Relaxed structures: NaCdAs

The amount of Sn in NaCdAs was varied, by putting it in place of one As atom in cells of 48, 24 and 12 atoms. In each cell the atoms and the lattice relaxed.

NaCdAs (Pnma), relaxed in r2SCAN+D3(BJ)-ATM+SOC (our DFT code):
{"group": "Pnma", "cell": {"a": 7.476, "b": 4.435, "c": 8.031}, "sites": [["As", "4c", 0.2234, 0.75, 0.6089], ["Cd", "4c", 0.1507, 0.25, 0.4254], ["Na", "4c", 0.0174, 0.25, 0.8254]]}

NaCdAs (Pnma), relaxed in rMS-RPBEl (VASP):
{"group": "Pnma", "cell": {"a": 7.654, "b": 4.511, "c": 8.115}, "sites": [["As", "4c", 0.2188, 0.75, 0.6104], ["Cd", "4c", 0.1488, 0.25, 0.4268], ["Na", "4c", 0.0179, 0.25, 0.8265]]}

NaCdAs (Pnma), relaxed in HSE06 (our DFT code):
{"group": "Pnma", "cell": {"a": 7.581, "b": 4.48, "c": 8.063}, "sites": [["As", "4c", 0.2205, 0.75, 0.6086], ["Cd", "4c", 0.1506, 0.25, 0.4253], ["Na", "4c", 0.0181, 0.25, 0.827]]}

NaCdAs (Pnma), relaxed in LDA (CP2K):
{"group": "Pnma", "cell": {"a": 7.35, "b": 4.389, "c": 7.936}, "sites": [["As", "4c", 0.224, 0.75, 0.6079], ["Cd", "4c", 0.152, 0.25, 0.4247], ["Na", "4c", 0.0166, 0.25, 0.8227]]}

Sn substituting for As in NaCdAs (Pnma), 6.25% Sn, relaxed in r2SCAN (our DFT code) (doubtful: the k-mesh, or the interpolation on it, may be too coarse):
48
Lattice="-7.5824 0 -8.1322 7.5642 0 -8.115 7.5733 -8.9273 0.0086" pbc="T T T"
As 2.102 -3.342 -15.343
Na -0.147 -1.118 -14.834
Na 3.64 -5.578 -13.602
As 5.901 -7.811 -13.07
Cd 8.725 -7.811 -12.784
Cd 1.117 -3.358 -12.779
Cd 6.417 -5.584 -11.578
Cd -1.156 -1.112 -11.587
As 1.681 -5.574 -11.281
As 9.223 -5.576 -11.275
As 1.649 -1.12 -11.284
Na 3.911 -7.811 -10.787
Na 3.922 -3.36 -10.767
Na 11.431 -7.811 -10.659
Na 7.701 -7.811 -9.512
Na 7.718 -3.353 -9.523
Na 0.145 -3.343 -9.531
As 5.454 -5.565 -9.041
As -2.12 -1.13 -9.049
As 5.457 -1.145 -8.974
Cd 2.645 -5.579 -8.732
Cd 10.223 -5.563 -8.718
Cd -4.928 -1.116 -8.741
Cd 2.65 -1.133 -8.726
Cd 4.878 -7.811 -7.569
Cd 12.54 -7.811 -7.499
Cd 4.931 -3.361 -7.494
Cd -2.643 -3.335 -7.503
As 2.027 -7.811 -7.272
As 9.739 -7.811 -7.239
As 2.111 -3.353 -7.219
Na -0.138 -5.577 -6.711
Na 7.44 -5.557 -6.732
Na -0.133 -1.139 -6.74
Na 3.592 -5.54 -5.476
Na -3.981 -1.155 -5.484
Na 3.649 -1.118 -5.479
Sn 5.85 -7.811 -4.96
As -1.674 -3.365 -4.953
As 5.9 -3.331 -4.944
Cd 8.719 -7.811 -4.675
Cd 1.126 -3.337 -4.655
Cd 6.414 -5.542 -3.41
Cd -1.159 -1.153 -3.419
As 1.69 -1.122 -3.157
Na 3.931 -3.336 -2.643
Na 7.688 -7.811 -1.467
As 5.466 -5.55 -0.851

Sn substituting for As in NaCdAs (Pnma), 6.25% Sn, relaxed in PBEsol (our DFT code) (doubtful: the k-mesh, or the interpolation on it, may be too coarse):
48
Lattice="-7.5499 0 -8.0661 7.5351 0 -8.0522 7.5425 -8.8997 0.0069" pbc="T T T"
As 2.112 -3.332 -15.217
Na -0.137 -1.116 -14.717
Na 3.637 -5.558 -13.494
As 5.895 -7.787 -12.972
Cd 8.694 -7.787 -12.677
Cd 1.12 -3.343 -12.674
Cd 6.395 -5.569 -11.49
Cd -1.147 -1.105 -11.497
As 1.658 -5.558 -11.188
As 9.173 -5.56 -11.183
As 1.63 -1.115 -11.19
Na 3.89 -7.787 -10.704
Na 3.898 -3.348 -10.682
Na 11.383 -7.787 -10.584
Na 0.139 -3.33 -9.454
Na 7.66 -7.787 -9.432
Na 7.681 -3.344 -9.447
As 5.417 -5.55 -8.969
As -2.125 -1.125 -8.976
As 5.418 -1.138 -8.915
Cd 2.63 -5.56 -8.659
Cd -4.912 -1.114 -8.666
Cd 2.635 -1.129 -8.653
Cd 10.178 -5.546 -8.646
Cd 4.839 -7.787 -7.522
Cd 12.493 -7.787 -7.448
Cd -2.631 -3.326 -7.45
Cd 4.911 -3.349 -7.443
As 2.031 -7.787 -7.21
As 9.714 -7.787 -7.179
As 2.119 -3.342 -7.158
Na -0.13 -5.559 -6.658
Na 7.423 -5.534 -6.676
Na -0.12 -1.14 -6.683
Na 3.59 -5.527 -5.433
Na -3.953 -1.148 -5.439
Na 3.644 -1.116 -5.434
Sn 5.85 -7.787 -4.93
As -1.652 -3.359 -4.916
As 5.891 -3.316 -4.909
Cd 8.706 -7.787 -4.635
Cd 1.127 -3.331 -4.614
Cd 6.396 -5.515 -3.391
Cd -1.147 -1.159 -3.398
As 1.665 -1.116 -3.129
Na 3.906 -3.327 -2.623
Na 7.648 -7.787 -1.457
As 5.425 -5.537 -0.856

Sn substituting for As in NaCdAs (Pnma), 6.25% Sn, relaxed in r2SCAN+D3(BJ)-ATM+SOC (our DFT code) (doubtful: the k-mesh, or the interpolation on it, may be too coarse):
48
Lattice="-7.5155 0 -8.0873 7.4966 0 -8.0694 7.506 -8.8765 0.0089" pbc="T T T"
As 2.069 -3.324 -15.257
Na -0.144 -1.113 -14.749
Na 3.613 -5.548 -13.527
As 5.836 -7.767 -12.998
Cd 8.651 -7.767 -12.709
Cd 1.109 -3.339 -12.704
Cd 6.359 -5.555 -11.516
Cd -1.147 -1.103 -11.525
As 1.681 -5.541 -11.218
As 9.152 -5.544 -11.211
As 1.646 -1.113 -11.22
Na 3.87 -7.767 -10.726
Na 3.882 -3.34 -10.705
Na 11.325 -7.767 -10.597
Na 7.627 -7.767 -9.457
Na 0.139 -3.323 -9.479
Na 7.645 -3.334 -9.47
As 5.419 -5.535 -8.986
As -2.087 -1.122 -8.995
As 5.422 -1.137 -8.928
Cd 2.619 -5.547 -8.679
Cd 10.132 -5.531 -8.665
Cd -4.887 -1.111 -8.688
Cd 2.626 -1.126 -8.674
Cd 4.824 -7.767 -7.53
Cd 12.43 -7.767 -7.461
Cd -2.619 -3.316 -7.466
Cd 4.887 -3.341 -7.457
As 1.989 -7.767 -7.234
As 9.639 -7.767 -7.196
As 2.079 -3.333 -7.179
Na -0.134 -5.544 -6.67
Na 7.379 -5.529 -6.69
Na -0.127 -1.129 -6.699
Na -3.94 -1.154 -5.455
Na 3.566 -5.504 -5.446
Na 3.622 -1.109 -5.449
Sn 5.782 -7.767 -4.931
As -1.672 -3.35 -4.926
As 5.834 -3.307 -4.917
Cd 8.639 -7.767 -4.643
Cd 1.118 -3.318 -4.626
Cd 6.36 -5.507 -3.4
Cd -1.146 -1.15 -3.409
As 1.69 -1.116 -3.139
Na 3.891 -3.317 -2.627
Na 7.613 -7.767 -1.465
As 5.431 -5.52 -0.85

Sn substituting for As in NaCdAs (Pnma), 6.25% Sn, relaxed in HSE06 (our DFT code):
48
Lattice="-7.6298 0 -8.1207 7.6038 0 -8.0964 7.6168 -8.9442 0.0121" pbc="T T T"
As 2.116 -3.35 -15.311
Na -0.16 -1.118 -14.821
Na 3.652 -5.59 -13.564
As 5.939 -7.826 -13.043
Cd 8.766 -7.826 -12.755
Cd 1.116 -3.363 -12.755
Cd 6.45 -5.593 -11.555
Cd -1.167 -1.115 -11.567
As 1.686 -5.58 -11.259
As 1.645 -1.122 -11.26
As 9.262 -5.586 -11.248
Na 3.924 -7.826 -10.782
Na 3.94 -3.369 -10.758
Na 11.496 -7.826 -10.651
Na 7.741 -7.826 -9.472
Na 7.76 -3.36 -9.487
Na 0.143 -3.348 -9.499
As 5.476 -5.575 -9.017
As -2.141 -1.133 -9.03
As 5.477 -1.149 -8.959
Cd 2.656 -5.588 -8.71
Cd 10.284 -5.574 -8.694
Cd -4.961 -1.12 -8.722
Cd 2.667 -1.134 -8.706
Cd 4.891 -7.826 -7.56
Cd 12.608 -7.826 -7.481
Cd 4.955 -3.368 -7.478
Cd -2.662 -3.34 -7.49
As 2.032 -7.826 -7.262
As 9.808 -7.826 -7.219
As 2.129 -3.358 -7.203
Na -0.147 -5.59 -6.713
Na 7.474 -5.574 -6.723
Na -0.143 -1.135 -6.736
Na 3.61 -5.562 -5.45
Na -4.007 -1.146 -5.463
Na 3.665 -1.118 -5.455
Sn 5.883 -7.826 -4.954
As -1.677 -3.368 -4.946
As 5.939 -3.341 -4.934
Cd 8.755 -7.826 -4.662
Cd 1.129 -3.346 -4.647
Cd 6.459 -5.55 -3.402
Cd -1.158 -1.158 -3.414
As 1.699 -1.128 -3.151
Na 3.953 -3.339 -2.65
Na 7.731 -7.826 -1.452
As 5.49 -5.56 -0.85

Sn substituting for As in NaCdAs (Pnma), 6.25% Sn, relaxed in LDA (CP2K) (doubtful: the k-mesh, or the interpolation on it, may be too coarse):
48
Lattice="-7.3896 0 -7.991 7.3683 0 -7.9708 7.3789 -8.7806 0.0101" pbc="T T T"
As 2.031 -3.285 -15.079
Na -0.156 -1.102 -14.557
Na 3.555 -5.484 -13.389
As 5.735 -7.683 -12.837
Cd 8.517 -7.683 -12.558
Cd 1.099 -3.301 -12.557
Cd 6.242 -5.494 -11.372
Cd -1.137 -1.092 -11.382
As 1.653 -5.486 -11.086
As 8.996 -5.485 -11.08
As 1.617 -1.101 -11.09
Na 3.806 -7.683 -10.581
Na 3.815 -3.3 -10.558
Na 11.126 -7.683 -10.44
Na 0.131 -3.29 -9.385
Na 7.51 -3.295 -9.375
Na 7.48 -7.683 -9.348
As 5.336 -5.479 -8.866
As -2.043 -1.107 -8.876
As 5.318 -1.122 -8.822
Cd 2.571 -5.49 -8.576
Cd 9.936 -5.469 -8.566
Cd -4.808 -1.096 -8.586
Cd 2.558 -1.117 -8.576
Cd 4.725 -7.683 -7.434
Cd 12.233 -7.683 -7.364
Cd -2.566 -3.279 -7.371
Cd 4.813 -3.307 -7.361
As 1.936 -7.683 -7.152
As 9.47 -7.683 -7.111
As 2.042 -3.3 -7.098
Na -0.145 -5.484 -6.576
Na 7.266 -5.452 -6.592
Na -0.113 -1.134 -6.603
Na 3.502 -5.438 -5.392
Na -3.876 -1.148 -5.402
Na 3.566 -1.101 -5.408
Sn 5.689 -7.683 -4.87
As -1.648 -3.308 -4.859
As 5.731 -3.277 -4.849
Cd 8.527 -7.683 -4.586
Cd 1.11 -3.284 -4.576
Cd 6.26 -5.449 -3.351
Cd -1.119 -1.136 -3.361
As 1.664 -1.1 -3.105
Na 3.826 -3.286 -2.577
Na 7.471 -7.683 -1.457
As 5.329 -5.463 -0.841

Sn substituting for As in NaCdAs (Pnma), 12.5% Sn, relaxed in r2SCAN (our DFT code) (doubtful: the k-mesh, or the interpolation on it, may be too coarse):
24
Lattice="-7.6394 4.4415 -0.0236 7.6394 4.4415 0.0236 -0.0252 -4.4415 -8.1899" pbc="T T T"
Cd -2.763 1.11 -7.63
Cd 4.981 1.11 -7.579
As -5.62 1.11 -7.345
As 2.188 1.11 -7.274
Na -0.133 -1.144 -6.821
Na -0.133 3.365 -6.821
Na 3.595 3.292 -5.518
Na -4.045 3.37 -5.541
Sn -1.756 1.11 -5.022
As 5.963 1.11 -4.984
Cd 1.099 1.11 -4.708
Cd 1.154 5.552 -4.687
Cd -1.123 -1.153 -3.442
Cd -1.123 3.374 -3.442
As -5.95 3.323 -3.182
As 1.69 3.34 -3.158
Na 3.954 1.11 -2.686
Na -3.729 1.11 -2.591
Na 0.126 1.11 -1.469
Na 0.172 5.552 -1.356
As -2.123 3.344 -0.91
As 5.517 3.318 -0.886
Cd -4.942 3.34 -0.626
Cd 2.698 3.322 -0.603

Sn substituting for As in NaCdAs (Pnma), 12.5% Sn, relaxed in PBEsol (our DFT code) (doubtful: the k-mesh, or the interpolation on it, may be too coarse):
24
Lattice="-7.5891 4.4202 -0.0316 7.5891 4.4202 0.0316 -0.0337 -4.4202 -8.144" pbc="T T T"
Cd -2.758 1.105 -7.602
Cd 4.939 1.105 -7.533
As -5.578 1.105 -7.3
As 2.165 1.105 -7.218
Na -0.139 -1.139 -6.784
Na -0.139 3.349 -6.784
Na -4.015 3.348 -5.517
Na 3.574 3.283 -5.485
Sn -1.732 1.105 -5.011
As 5.929 1.105 -4.958
Cd 1.111 1.105 -4.662
Cd 1.137 5.525 -4.654
Cd -1.115 -1.148 -3.434
Cd -1.115 3.358 -3.434
As -5.925 3.305 -3.161
As 1.664 3.326 -3.13
Na 3.926 1.105 -2.663
Na -3.705 1.105 -2.584
Na 0.118 1.105 -1.452
Na 0.156 5.525 -1.344
As -2.127 3.323 -0.919
As 5.462 3.308 -0.887
Cd -4.914 3.322 -0.622
Cd 2.675 3.308 -0.59

Sn substituting for As in NaCdAs (Pnma), 12.5% Sn, relaxed in r2SCAN+D3(BJ)-ATM+SOC (our DFT code) (doubtful: the k-mesh, or the interpolation on it, may be too coarse):
24
Lattice="-7.557 4.4137 -0.0301 7.557 4.4137 0.0301 -0.0319 -4.4137 -8.1644" pbc="T T T"
Cd -2.734 1.103 -7.61
Cd 4.926 1.103 -7.552
As -5.579 1.103 -7.324
As 2.137 1.103 -7.243
Na -0.141 -1.13 -6.799
Na -0.141 3.337 -6.799
Na 3.558 3.266 -5.5
Na -3.999 3.355 -5.53
Sn -1.753 1.103 -5.014
As 5.881 1.103 -4.968
Cd 1.094 1.103 -4.677
Cd 1.141 5.517 -4.672
Cd -1.117 -1.142 -3.441
Cd -1.117 3.349 -3.441
As -5.874 3.3 -3.173
As 1.683 3.321 -3.143
Na 3.911 1.103 -2.668
Na -3.686 1.103 -2.581
Na 0.118 1.103 -1.463
Na 0.163 5.517 -1.356
As -2.092 3.321 -0.915
As 5.465 3.3 -0.885
Cd -4.892 3.32 -0.624
Cd 2.665 3.301 -0.594

Sn substituting for As in NaCdAs (Pnma), 12.5% Sn, relaxed in HSE06 (our DFT code):
24
Lattice="-7.6537 4.4629 -0.0441 7.6537 4.4629 0.0441 -0.0472 -4.4629 -8.1999" pbc="T T T"
Cd -2.776 1.116 -7.649
Cd 4.97 1.116 -7.575
As -5.64 1.116 -7.368
As 2.165 1.116 -7.269
Na -0.168 -1.152 -6.841
Na -0.168 3.383 -6.841
Na -4.058 3.381 -5.553
Na 3.595 3.313 -5.508
Sn -1.762 1.116 -5.043
As 5.966 1.116 -4.982
Cd 1.11 1.116 -4.689
Cd 1.141 5.579 -4.691
Cd -1.14 -1.156 -3.455
Cd -1.14 3.387 -3.455
As -5.972 3.334 -3.202
As 1.681 3.361 -3.158
Na 3.963 1.116 -2.685
Na -3.732 1.116 -2.613
Na 0.124 1.116 -1.455
Na 0.163 5.579 -1.343
As 5.514 3.339 -0.875
As -2.14 3.356 -0.919
Cd 2.696 3.339 -0.593
Cd -4.958 3.355 -0.638

Sn substituting for As in NaCdAs (Pnma), 12.5% Sn, relaxed in LDA (CP2K) (doubtful: the k-mesh, or the interpolation on it, may be too coarse):
24
Lattice="-7.4254 4.3591 -0.0285 7.4254 4.3591 0.0285 -0.0301 -4.3591 -8.0555" pbc="T T T"
Cd -2.695 1.09 -7.507
Cd 4.861 1.09 -7.439
As -5.497 1.09 -7.231
As 2.097 1.09 -7.155
Na -0.136 -1.116 -6.684
Na -0.136 3.296 -6.684
Na 3.479 3.226 -5.461
Na -3.946 3.312 -5.49
Sn -1.738 1.09 -4.935
As 5.777 1.09 -4.892
Cd 1.086 1.09 -4.627
Cd 1.131 5.449 -4.612
Cd -1.087 -1.128 -3.391
Cd -1.087 3.307 -3.391
As -5.76 3.264 -3.138
As 1.665 3.274 -3.11
Na 3.849 1.09 -2.627
Na -3.631 1.09 -2.514
Na 0.111 1.09 -1.457
Na 0.147 5.449 -1.347
As -2.042 3.28 -0.896
As 5.383 3.259 -0.867
Cd -4.808 3.28 -0.622
Cd 2.617 3.258 -0.593

Sn substituting for As in NaCdAs (Pnma), 25% Sn, relaxed in r2SCAN (our DFT code) (doubtful: the k-mesh, or the interpolation on it, may be too coarse):
12
Lattice="0 -4.4856 0 -7.6956 0 -0.0505 -0.0547 0 -8.2252" pbc="T T T"
Cd -2.767 -3.364 -7.687
As -5.607 -3.364 -7.388
Na -0.111 -1.121 -6.879
Na -4.133 -1.121 -5.603
Sn -1.752 -3.364 -5.049
Cd -6.566 -3.364 -4.739
Cd -1.131 -1.121 -3.432
As -5.987 -1.121 -3.203
Na -3.789 -3.364 -2.637
Na -7.545 -3.364 -1.476
As -2.14 -1.121 -0.91
Cd -4.974 -1.121 -0.652

Sn substituting for As in NaCdAs (Pnma), 25% Sn, relaxed in PBEsol (our DFT code) (doubtful: the k-mesh, or the interpolation on it, may be too coarse):
12
Lattice="0 -4.4715 0 -7.634 0 -0.0564 -0.061 0 -8.16" pbc="T T T"
Cd -2.759 -3.354 -7.64
As -5.571 -3.354 -7.323
Na -0.117 -1.118 -6.817
Na -4.087 -1.118 -5.564
Sn -1.73 -3.354 -5.023
Cd -6.493 -3.354 -4.695
Cd -1.127 -1.118 -3.42
As -5.957 -1.118 -3.175
Na -3.757 -3.354 -2.618
Na -7.5 -3.354 -1.466
As -2.134 -1.118 -0.913
Cd -4.939 -1.118 -0.643

Sn substituting for As in NaCdAs (Pnma), 25% Sn, relaxed in r2SCAN+D3(BJ)-ATM+SOC (our DFT code) (doubtful: the k-mesh, or the interpolation on it, may be too coarse):
12
Lattice="0 -4.4563 0 -7.6195 0 -0.0489 -0.0527 0 -8.1883" pbc="T T T"
Cd -2.732 -3.342 -7.656
As -5.563 -3.342 -7.349
Na -0.115 -1.114 -6.845
Na -4.087 -1.114 -5.579
Sn -1.749 -3.342 -5.028
Cd -6.495 -3.342 -4.716
Cd -1.119 -1.114 -3.423
As -5.916 -1.114 -3.186
Na -3.746 -3.342 -2.621
Na -7.476 -3.342 -1.469
As -2.107 -1.114 -0.909
Cd -4.926 -1.114 -0.643

Sn substituting for As in NaCdAs (Pnma), 25% Sn, relaxed in HSE06 (our DFT code):
12
Lattice="0 -4.4851 0 -7.7388 0 -0.0474 -0.0516 0 -8.2471" pbc="T T T"
Cd -2.785 -3.364 -7.72
As -5.625 -3.364 -7.398
Na -0.116 -1.121 -6.909
Na -4.157 -1.121 -5.599
Sn -1.757 -3.364 -5.081
Cd -6.604 -3.364 -4.748
Cd -1.123 -1.121 -3.423
As -6.032 -1.121 -3.204
Na -3.799 -3.364 -2.668
Na -7.576 -3.364 -1.456
As -2.166 -1.121 -0.916
Cd -5 -1.121 -0.646
